Computed properties of Ir2Cu (I4/mcm)

This crystal was derived from Co2Cu (I4/mcm; itself made from Al2Cu by substitution) by replacing Co by Ir.

How was it computed?
PBE: plane-wave DFT (Quantum ESPRESSO), gave the structure
MACE-MPA-0: machine-learned potential, relaxed for itself

Computing times, on virtual CPUs of a shared server
Method | k-points | One run
PBE (Quantum ESPRESSO) | 10×10×10 | 90 s on 8 CPUs
MACE-MPA-0 | n/a | under 1 s on 1 CPU
One run is the wall time to compute the 6-atom cell from scratch, at fixed geometry with those k-points, plus any analysis of its bands, orbitals and charges, which differs between methods.

The density of states is a broadened average over interpolated bands, and can be 20% or more from the value at the Fermi level itself.

What does the calculation predict?
Property | Method and value
Formation energy (eV/atom) | PBE gives 0.413, MACE-MPA-0 gives 0.407
Volume per atom (Å³) | PBE gives 13.94, MACE-MPA-0 gives 13.74
Bulk modulus (GPa) | MACE-MPA-0 gives 284
Density of states at E_F (states/eV per atom) | PBE gives 1.47

It has no band gap in PBE, and the states at the Fermi level are mainly Ir d.

What is known of its stability?
At 0 K, MACE-MPA-0 finds no imaginary vibration in a supercell of 48 atoms. In PBE it is unstable against its elements.

Where are the atoms?
The crystal is tetragonal (I4/mcm). Its primitive cell in POSCAR format:
Ir2Cu
1.0
-3.0921 3.0921 2.1862
3.0921 -3.0921 2.1862
3.0921 3.0921 -2.1862
Ir Cu
4 2
Direct
0.8554 0.6446 0.5
0.6446 0.1446 0.7893
0.3554 0.8554 0.2107
0.1446 0.3554 0.5
0.25 0.25 0
0.75 0.75 0